AlVO4 (P2/c)

AlVO4 was built from InVO4 (P2/c) by replacing In by Al.

Our DFT code relaxed the cell in PBEsol, with our DFT code's soft PAW datasets, plane waves to 420 eV, Gaussian smearing of 0.02 eV. That geometry also served for the hybrid HSE06 (VASP). A copy was also relaxed with the machine-learned potential SevenNet-l3i5 and r2SCAN (our DFT code).

Computing times, on virtual CPUs of a shared AMD EPYC server
Method | k-points | One run
PBEsol (our DFT code) | 6×5×5 | 21 s on 1 CPU
r2SCAN (our DFT code) | 6×5×5 | 15 s on 1 CPU
TASK (VASP) | 6×5×5 | not given
TPSSh (VASP) | 3×3×3 | not given
HSE06 (VASP) | 3×3×3 | not given
RPA@r2SCAN (VASP) | n/a | not given
SevenNet-l3i5 | n/a | under 1 s on 1 CPU
One run is the wall time to compute the 12-atom cell from scratch, at fixed geometry with those k-points, plus any analysis of its bands, orbitals and charges, which differs between methods. The RPA's time for a cell covers about twenty starts of its program, on the primitive cell and several k-meshes, which count as one run.

{"space_group": "P2/c (No. 13)", "abc_angstrom": [4.349, 5.349, 4.695], "angles": [90, 90.09, 90], "sites": [["O", "4g", 0.2325, 0.1206, 0.0891], ["O", "4g", 0.2727, 0.6185, 0.0738], ["V", "2f", 0.5, 0.3245, 0.25], ["Al", "2e", 0, 0.1625, 0.75]]}

Al has 6 O at 1.86 to 1.97 Å; V has 6 O at 1.76 to 2.03 Å.

Property | Method and value
Band gap (eV) | PBEsol gives 1.53, HSE06 gives 2.82, r2SCAN gives 1.79
Formation energy (eV/atom) | PBEsol gives −2.629, r2SCAN gives −2.797
Volume per atom (Å³) | PBEsol gives 9.10, SevenNet-l3i5 gives 9.50, r2SCAN gives 9.10
Mean static permittivity | PBEsol gives 33.3, r2SCAN gives 31.7
Harmonic-mean electron mass (m_e) | PBEsol gives 1.880, r2SCAN gives 2.007
Mean electronic permittivity | PBEsol gives 6.96, r2SCAN gives 6.27
Highest TO phonon at Γ (cm⁻¹) | PBEsol gives 835, SevenNet-l3i5 gives 768, r2SCAN gives 857

In PBEsol the gap is indirect; the valence edge is mainly O p; the conduction edge is mainly V d.

At 0 K, PBEsol finds it unstable against strain. The RPA's numerical error is about 5 meV per atom in a crystal with a clear gap and 15 in one without, or at times three times that, so it doesn't resolve smaller differences. In RPA@r2SCAN (VASP), at the PBEsol geometry and so with some strain energy, this crystal's formation energy from the elements is −2.701 eV/atom.